Relaxed structures: Sc2GaAlO6

One point defect at a time was put into Sc2GaAlO6: Al vacancy; Al-on-Sc antisite (site 2 of 2); Al-on-Ga antisite. The perfect cell has 40 atoms. Its lattice was held, and the atoms relaxed.

A neutral Al-on-Sc antisite (site 2 of 2) in Sc2GaAlO6 (R3), 40-atom cell, relaxed in PBEsol (VASP):
{"group": "R3", "cell": {"a": 10.206, "c": 13.741}, "sites": [["Al", "3a", 0, 0, 0.3547], ["Al", "3a", 0, 0, 0.8489], ["Al", "9b", 0.1665, 0.8326, 0.1823], ["Ga", "3a", 0, 0, 0.1494], ["Ga", "9b", 0.0042, 0.5023, 0.1458], ["O", "9b", 0.0047, 0.8168, 0.582], ["O", "9b", 0.0071, 0.3182, 0.5784], ["O", "9b", 0.0185, 0.8618, 0.2523], ["O", "9b", 0.0212, 0.6856, 0.0904], ["O", "9b", 0.0224, 0.1862, 0.0895], ["O", "9b", 0.1525, 0.0072, 0.7543], ["O", "9b", 0.1721, 0.155, 0.9146], ["O", "9b", 0.1731, 0.0145, 0.4188], ["Sc", "3a", 0, 0, 0.6368], ["Sc", "9b", 0.1662, 0.832, 0.6904], ["Sc", "9b", 0.1686, 0.3389, 0.9713]]}

A neutral Al-on-Ga antisite in Sc2GaAlO6 (R3), 40-atom cell, relaxed in PBEsol (VASP):
{"group": "R3", "cell": {"a": 10.206, "c": 13.741}, "sites": [["Al", "3a", 0, 0, 0.1516], ["Al", "3a", 0, 0, 0.8479], ["Al", "9b", 0.0025, 0.5014, 0.8481], ["Ga", "9b", 0.1666, 0.8332, 0.4818], ["O", "9b", 0.005, 0.3193, 0.581], ["O", "9b", 0.0054, 0.8177, 0.5808], ["O", "9b", 0.0114, 0.8557, 0.2452], ["O", "9b", 0.0212, 0.1766, 0.0893], ["O", "9b", 0.0215, 0.6827, 0.0879], ["O", "9b", 0.1504, 0.0046, 0.7551], ["O", "9b", 0.1606, 0.4771, 0.0883], ["O", "9b", 0.1728, 0.152, 0.9137], ["Sc", "3a", 0, 0, 0.3595], ["Sc", "3a", 0, 0, 0.6374], ["Sc", "9b", 0.0002, 0.5011, 0.6376], ["Sc", "9b", 0.1665, 0.3356, 0.6924]]}
